Computed properties of PbHg3Te4 (R3m)

PbHg3Te4 was modelled from PbZn3Se4 (R3m; itself made from BeZn3S4 by substitution) by replacing Se by Te, then replacing Zn by Hg.

How was it computed?
The geometry is from HSE06 (VASP, 450 eV cutoff) under symmetry constraints. Values from r2SCAN (VASP) follow a separate relaxation.

Computing times, on virtual CPUs of a shared Intel Xeon server
Method | k-points | One run
HSE06 (VASP) | 3×3×3 | 4.5 min on 8 CPUs
r2SCAN (VASP) | 6×6×6 | 4.4 min on 4 CPUs
SCAN+rVV10 (VASP) | 6×6×6 | 14 min on 2 CPUs
LAK (VASP) | 6×6×6 | 43 min on 2 CPUs
HSEsol (VASP) | 4×4×4 | 9.5 min on 16 CPUs
One run is the wall time to compute the 8-atom cell from scratch, at fixed geometry with those k-points, plus any analysis of its bands, orbitals and charges, which differs between methods. Semilocal runs correct the energies, forces and stresses of HSE06 (VASP) for a coarse k-mesh, and a single run's time leaves them out.

A machine-learned potential finds that this structure, once disturbed, distorts and gains at least 37 meV per atom. Spin-orbit coupling is left out of the properties listed below, though the crystal holds Hg, Pb and Te. The HSE06 k-mesh is coarse, which can put its gap about 0.1 eV off.

Where are the atoms?
{"space_group": "R3m (No. 160, hexagonal axes)", "abc_angstrom": [4.658, 4.658, 48.821], "angles": [90, 90, 120], "sites": [["Hg", "3a", 0, 0, 0.0061], ["Hg", "3a", 0, 0, 0.75], ["Hg", "3a", 0, 0, 0.4938], ["Te", "3a", 0, 0, 0.0653], ["Te", "3a", 0, 0, 0.8096], ["Te", "3a", 0, 0, 0.5537], ["Te", "3a", 0, 0, 0.3205], ["Pb", "3a", 0, 0, 0.2511]]}

What does the calculation predict?
Property | Method and value
Band gap (eV) | HSE06 gives 0.62, r2SCAN gives 0.28
Formation energy (eV/atom) | HSE06 gives −0.258, r2SCAN gives −0.199
Volume per atom (Å³) | HSE06 gives 38.23, r2SCAN gives 38.37

In HSE06 the gap is direct; the valence edge is mainly Te p. SCAN+rVV10 typically makes a semiconductor's gap 0.8 eV too narrow. SCAN+rVV10 in the program VASP disagrees on the band gap, giving 0.00 eV. All-electron LDA in the program FLEUR disagrees on the band gap, giving 0.00 eV.

What is known of its stability?
At 0 K, the machine-learned potential PET-OMAD-S finds a vibration that is very soft or unstable.